Hg3SSe2 (C2/c)

Hg3SSe2 was derived from Pb3SSe2 (C2/c) by replacing Pb by Hg.

How was it computed?
The geometry is from r2SCAN (our DFT code, 500 eV cutoff) under symmetry constraints. Values from the hybrid HSE06 (our DFT code) follow a separate relaxation.

Computing times, on virtual CPUs of a shared AMD EPYC server
Method | k-points | One run
r2SCAN (our DFT code) | 4×4×4 | 92 s on 1 CPU
r2SCAN+rVV10 (our DFT code) | 4×4×4 | 51 s on 2 CPUs
HSE06 (our DFT code) | 2×2×2 | 71 s on 1 CPU
CAM-B3LYP (our DFT code) | 2×2×2 | 50 s on 2 CPUs
One run is the wall time to compute the 12-atom cell from scratch, at fixed geometry with those k-points, plus any analysis of its bands, orbitals and charges, which differs between methods. Semilocal runs correct the energies, forces and stresses of HSE06 (our DFT code) and CAM-B3LYP (our DFT code) for a coarse k-mesh, and a single run's time leaves them out.

The cell's proportions changed by 24% as it relaxed. Spin-orbit coupling is left out of the properties listed below, though the crystal holds Hg. The formation energy's elemental references include the S8 molecule. The HSE06 k-mesh is coarse, which can put its gap about 0.1 eV off.

What does the calculation predict?
Band gap (eV): r2SCAN gives 1.51, HSE06 gives 2.36
Formation energy (eV/atom): r2SCAN gives −0.226, HSE06 gives −0.247
Volume per atom (Å³): r2SCAN gives 27.96, HSE06 gives 30.35

In r2SCAN the gap is indirect; the valence edge is mainly Se p. CAM-B3LYP typically makes a semiconductor's gap 2.5 eV too wide. The hybrid CAM-B3LYP in our DFT code disagrees on the band gap, giving 5.18 eV. PBEsol in our DFT code disagrees on the band gap, giving 0.70 eV. Local-orbital LDA in the program CP2K has no result, as it relaxes the crystal to another structure. Local-orbital optB88-vdW in the program SIESTA has no result, as it relaxes the crystal to another structure.

What is known of its stability?
At 0 K, r2SCAN finds no imaginary vibration at the zone centre, though PBEsol in our DFT code finds it unstable, with imaginary vibration at the zone centre (down to 45i cm⁻¹).

Where are the atoms?
The crystal is monoclinic (C2/c). Its primitive cell in POSCAR format:
Hg3SSe2
1.0
3.6694 -6.7109 -0.524
3.6694 6.7109 -0.524
-3.4237 0 7.3005
S Se Hg
2 4 6
Direct
0.0342 0.9658 0.75
0.9658 0.0342 0.25
0.7016 0.2984 0.75
0.2984 0.7016 0.25
0.3743 0.6257 0.75
0.6257 0.3743 0.25
0 0.5 0.5
0.5 0 0
0.1646 0.3257 0.9952
0.8354 0.6743 0.0048
0.6743 0.8354 0.5048
0.3257 0.1646 0.4952